LaHf (Pm-3m)

LaHf was built from RhIn (Pm-3m) by replacing Rh by La, then replacing In by Hf.

We optimised the atoms and lattice with plane-wave r2SCAN in our DFT code, keeping the symmetry. For comparison we relaxed it with the hybrid HSE06 (our DFT code) and PBEsol (VASP).

Computing times, on virtual CPUs of a shared AMD EPYC server
Method | k-points | One run
r2SCAN (our DFT code) | 9×9×9 | 14 s on 1 CPU
r2SCAN (GPAW) | 9×9×9 | not given
PBEsol (VASP) | 9×9×9 | not given
r2SCAN+SOC (our DFT code) | 9×9×9 | 18 s on 1 CPU
HSE06 (our DFT code) | 7×7×7 | 18 s on 2 CPUs
HSEsol (our DFT code) | 7×7×7 | 19 s on 2 CPUs
RPA@r2SCAN (VASP) | n/a | not given
One run is the wall time to compute the 2-atom cell from scratch, at fixed geometry with those k-points, plus any analysis of its bands, orbitals and charges, which differs between methods. The RPA's time for a cell covers about twenty starts of its program, on the primitive cell and several k-meshes, which count as one run.

A machine-learned potential finds that this structure, once disturbed, distorts and gains at least 132 meV per atom. The Fermi velocity is from interpolated bands, which at times puts it 10 to 20% too low. HSE06 tends to make a metal's bands too wide and its moments too large, so a GGA is often nearer to measurement. The density of states is a broadened average over interpolated bands, and can be 20% or more from the value at the Fermi level itself.

Property | Method and value
Formation energy (eV/atom) | r2SCAN gives 0.422, HSE06 gives 0.450, PBEsol gives 0.348
Volume per atom (Å³) | r2SCAN gives 27.96, HSE06 gives 28.78, PBEsol gives 26.29
Density of states at E_F (states/eV per atom) | r2SCAN gives 1.23, HSE06 gives 0.77, PBEsol gives 1.32
Highest phonon at Γ (cm⁻¹) | HSE06 gives 125, PBEsol gives 128
Mean Fermi velocity (10⁵ m/s) | r2SCAN gives 3.1, HSE06 gives 4.0, PBEsol gives 3.1

It has no band gap in r2SCAN, and the states at the Fermi level are mainly Hf d and La d. It has none in HSE06 or HSEsol either. With 12×12×12 k-points in place of 9×9×9, r2SCAN gives a density of states at E_F of 1.11 states/eV per atom and a mean Fermi velocity of 3.5 × 10⁵ m/s.

At 0 K, AM05 in the program Quantum ESPRESSO finds no imaginary vibration at the zone centre, though vdW-DF3-opt2 in the program Quantum ESPRESSO finds almost no stiffness against one strain. In r2SCAN it is unstable against its elements. The RPA's numerical error is about 5 meV per atom in a crystal with a clear gap and 15 in one without, or at times three times that, so it doesn't resolve smaller differences. In RPA@r2SCAN (VASP), at the r2SCAN geometry, this crystal's formation energy from the elements is 0.386 eV/atom.

The crystal is cubic, Pm-3m (No. 221), with a = 3.824 Å. Its sites are La 1a (0, 0, 0); Hf 1b (1/2, 1/2, 1/2).